Relaxed structures: Ti9WGe6

In Ti9WGe6, one Ge atom in 12 (site 2 of 4) was replaced by Al, Si or Sb. All runs used one cell of 32 atoms, in which the atoms and the lattice relaxed.

Ti9WGe6 (Amm2), relaxed in PBE:
{"group": "Amm2", "cell": {"a": 5.181, "b": 12.922, "c": 7.676}, "sites": [["Ge", "2a", 0, 0, 0.3906], ["Ge", "2b", 0.5, 0, 0.615], ["Ge", "4d", 0, 0.196, 0.8031], ["Ge", "4e", 0.5, 0.1955, 0.1947], ["Ti", "2a", 0, 0, 0.7421], ["Ti", "4d", 0, 0.1192, 0.1186], ["Ti", "4e", 0.5, 0.1226, 0.8789], ["Ti", "8f", 0.2503, 0.1669, 0.4985], ["W", "2b", 0.5, 0, 0.2678]]}

Al substituting for Ge (site 2 of 4) in Ti9WGe6 (Amm2), 1 in 12, relaxed in PBE:
{"group": "Imm2", "cell": {"a": 10.368, "b": 12.962, "c": 7.67}, "sites": [["Al", "2a", 0, 0, 0.6424], ["Ge", "2b", 0, 0.5, 0.1347], ["Ge", "4c", 0.2452, 0, 0.8562], ["Ge", "4d", 0, 0.1957, 0.0561], ["Ge", "4d", 0, 0.3047, 0.5548], ["Ge", "8e", 0.2492, 0.1955, 0.4469], ["Ti", "4c", 0.249, 0.5, 0.0038], ["Ti", "4d", 0, 0.1214, 0.3708], ["Ti", "4d", 0, 0.3767, 0.8716], ["Ti", "8e", 0.1249, 0.3336, 0.2518], ["Ti", "8e", 0.1251, 0.169, 0.7527], ["Ti", "8e", 0.2484, 0.3804, 0.6301], ["W", "2a", 0, 0, 0.9892], ["W", "2b", 0, 0.5, 0.4812]]}

Si substituting for Ge (site 2 of 4) in Ti9WGe6 (Amm2), 1 in 12, relaxed in PBE:
{"group": "Imm2", "cell": {"a": 10.354, "b": 12.914, "c": 7.658}, "sites": [["Ge", "2b", 0, 0.5, 0.3657], ["Ge", "4c", 0.2498, 0, 0.6419], ["Ge", "4d", 0, 0.1948, 0.4431], ["Ge", "4d", 0, 0.3045, 0.9449], ["Ge", "8e", 0.2498, 0.3038, 0.5536], ["Si", "2a", 0, 0, 0.8609], ["Ti", "4c", 0.2457, 0, 0.9924], ["Ti", "4d", 0, 0.1203, 0.1247], ["Ti", "4d", 0, 0.3768, 0.6288], ["Ti", "8e", 0.1243, 0.166, 0.7494], ["Ti", "8e", 0.1249, 0.3332, 0.2488], ["Ti", "8e", 0.2496, 0.381, 0.8691], ["W", "2a", 0, 0, 0.5209], ["W", "2b", 0, 0.5, 0.0176]]}

Sb substituting for Ge (site 2 of 4) in Ti9WGe6 (Amm2), 1 in 12, relaxed in PBE:
{"group": "Imm2", "cell": {"a": 10.405, "b": 12.979, "c": 7.721}, "sites": [["Ge", "2b", 0, 0.5, 0.3634], ["Ge", "4c", 0.2498, 0.5, 0.1389], ["Ge", "4d", 0, 0.1972, 0.4481], ["Ge", "4d", 0, 0.3054, 0.9444], ["Ge", "8e", 0.2491, 0.1951, 0.0524], ["Sb", "2a", 0, 0, 0.8676], ["Ti", "4c", 0.2426, 0.5, 0.4914], ["Ti", "4d", 0, 0.1278, 0.1383], ["Ti", "4d", 0, 0.3787, 0.629], ["Ti", "8e", 0.1247, 0.3331, 0.2483], ["Ti", "8e", 0.1267, 0.1707, 0.746], ["Ti", "8e", 0.2494, 0.1202, 0.3689], ["W", "2a", 0, 0, 0.5082], ["W", "2b", 0, 0.5, 0.0183]]}
